Computed properties of Ta6AlGa (P-4m2)

This crystal was derived from V3Al (Pm-3n) by making a 2 + 2 superlattice of Al and Ga (001) planes, then replacing V by Ta.

VASP relaxed the cell in r2SCAN, with PBE PAW potentials (Al, Ga_d, Ta_pv), a 500 eV cutoff, Gaussian smearing of 0.1 eV. A copy was also relaxed with the machine-learned potential SevenNet-0.

Computing times, on virtual CPUs of a shared Intel Xeon server
Method | k-points | One run
r2SCAN (VASP) | 6×6×3 | not given
r2SCAN (GPAW) | 6×6×3 | 15 min on 8 CPUs
MS-PBEl (VASP) | 6×6×3 | not given
SevenNet-0 | n/a | under 1 s on 1 CPU
One run is the wall time to compute the 16-atom cell from scratch, at fixed geometry with those k-points, plus any analysis of its bands, orbitals and charges, which differs between methods.

The density of states is a broadened average over interpolated bands, and can be 20% or more from the value at the Fermi level itself.

Tetragonal, P-4m2 (No. 115), with a = 5.173 Å, c = 10.347 Å
Ga 2g (0, 1/2, 0.1250)
Al 2g (1/2, 0, 0.3748)
Ta 4j (0.251, 0, 0.1254), 4j (0, 0.249, 0.3753), 2f (1/2, 1/2, 0.2492), 1b (1/2, 1/2, 0), 1c (1/2, 1/2, 1/2)

Property | Method and value
Formation energy (eV/atom) | r2SCAN gives −0.140, SevenNet-0 gives −0.160
Volume per atom (Å³) | r2SCAN gives 17.31, SevenNet-0 gives 17.56
Bulk modulus (GPa) | SevenNet-0 gives 187
Density of states within 0.4 eV of E_F (states/eV per atom) | r2SCAN gives 1.09

It has no band gap in r2SCAN, and the states at the Fermi level are mainly Ta d.

At 0 K, SevenNet-0 finds no imaginary vibration in a supercell of 64 atoms.